Relaxed structures: Ta2O5

In Ta2O5, a fraction x of the Ta atoms was replaced by Nb. Every composition used one cell of 14 atoms with 4 of these sites, and the atoms and the lattice relaxed.

Ta3NbO10 (Pm), relaxed in PBEsol (VASP):
{"group": "Pm", "cell": {"a": 5.69, "b": 3.566, "c": 11.985, "beta": 90.03}, "sites": [["Nb", "1b", 0.8464, 0.5, 0.8583], ["O", "1a", 0.2309, 0, 0.615], ["O", "1a", 0.2674, 0, 0.1144], ["O", "1a", 0.7346, 0, 0.8844], ["O", "1a", 0.7681, 0, 0.3856], ["O", "1b", 0.0986, 0.5, 0.767], ["O", "1b", 0.4006, 0.5, 0.2662], ["O", "1b", 0.4993, 0.5, 0.4997], ["O", "1b", 0.5987, 0.5, 0.7334], ["O", "1b", 0.9003, 0.5, 0.2337], ["O", "1b", 0.9994, 0.5, 0.0001], ["Ta", "1b", 0.1555, 0.5, 0.1422], ["Ta", "1b", 0.3445, 0.5, 0.6418], ["Ta", "1b", 0.6556, 0.5, 0.3582]]}

TaNb3O10 (Pm), relaxed in PBEsol (VASP):
{"group": "Pm", "cell": {"a": 5.668, "b": 3.551, "c": 12.006, "beta": 90.03}, "sites": [["Nb", "1b", 0.3448, 0.5, 0.3587], ["Nb", "1b", 0.6555, 0.5, 0.6413], ["Nb", "1b", 0.8448, 0.5, 0.1409], ["O", "1a", 0.2295, 0, 0.3848], ["O", "1a", 0.273, 0, 0.8861], ["O", "1a", 0.7289, 0, 0.1153], ["O", "1a", 0.7692, 0, 0.6145], ["O", "1b", 0.0959, 0.5, 0.2325], ["O", "1b", 0.4032, 0.5, 0.7331], ["O", "1b", 0.4991, 0.5, 0.5004], ["O", "1b", 0.5961, 0.5, 0.2676], ["O", "1b", 0.9031, 0.5, 0.7665], ["O", "1b", 0.9993, 0.5, 0.9998], ["Ta", "1b", 0.1575, 0.5, 0.8584]]}
